Relaxed structures: Ge2Sb2Te5

A uniaxial stress strained Ge2Sb2Te5 along [11-20]. Positive strain is tensile. Indices refer to the conventional cell of the ordered crystal (P-3m1). The atoms and the rest of the lattice relaxed, so that the only stress is the imposed one.

Ge2Sb2Te5 (P-3m1), -2% uniaxial strain along [11-20], relaxed in rev-vdW-DF2 (VASP):
{"group": "C2/m", "cell": {"a": 7.433, "b": 4.19, "c": 17.273, "beta": 90.61}, "sites": [["Ge", "4i", 0.1665, 0.5, 0.8997], ["Sb", "4i", 0.0001, 0, 0.6836], ["Te", "2a", 0, 0, 0], ["Te", "4i", 0.1664, 0.5, 0.5827], ["Te", "4i", 0.1671, 0.5, 0.1982]]}

Ge2Sb2Te5 (P-3m1), -1% uniaxial strain along [11-20], relaxed in rev-vdW-DF2 (VASP):
{"group": "C2/m", "cell": {"a": 7.419, "b": 4.233, "c": 17.204, "beta": 90.3}, "sites": [["Ge", "4i", 0.1667, 0.5, 0.8996], ["Sb", "4i", 0.0002, 0, 0.6834], ["Te", "2a", 0, 0, 0], ["Te", "4i", 0.1667, 0.5, 0.5824], ["Te", "4i", 0.1668, 0.5, 0.1984]]}

Ge2Sb2Te5 (P-3m1), +1% uniaxial strain along [11-20], relaxed in rev-vdW-DF2 (VASP):
{"group": "C2/m", "cell": {"a": 7.393, "b": 4.319, "c": 17.065, "beta": 90.3}, "sites": [["Ge", "4i", 0.1668, 0.5, 0.1006], ["Sb", "4i", 0.0001, 0, 0.3171], ["Te", "2a", 0, 0, 0], ["Te", "4i", 0.1664, 0.5, 0.8012], ["Te", "4i", 0.1669, 0.5, 0.418]]}

Ge2Sb2Te5 (P-3m1), +2% uniaxial strain along [11-20], relaxed in rev-vdW-DF2 (VASP):
{"group": "C2/m", "cell": {"a": 7.377, "b": 4.361, "c": 17.001, "beta": 90.64}, "sites": [["Ge", "4i", 0.1669, 0.5, 0.1007], ["Sb", "4i", 0.0003, 0, 0.3173], ["Te", "2a", 0, 0, 0], ["Te", "4i", 0.166, 0.5, 0.801], ["Te", "4i", 0.1672, 0.5, 0.4182]]}

Ge2Sb2Te5 (P-3m1), +2% uniaxial strain along [11-20], other dimensions held, relaxed in rev-vdW-DF2 (VASP):
{"group": "C2/m", "cell": {"a": 7.406, "b": 4.361, "c": 17.138, "beta": 90.0}, "sites": [["Ge", "4i", 0.1655, 0.5, 0.8997], ["Sb", "4i", 0.0039, 0, 0.3159], ["Te", "2a", 0, 0, 0], ["Te", "4i", 0.1618, 0.5, 0.584], ["Te", "4i", 0.1683, 0.5, 0.1982]]}
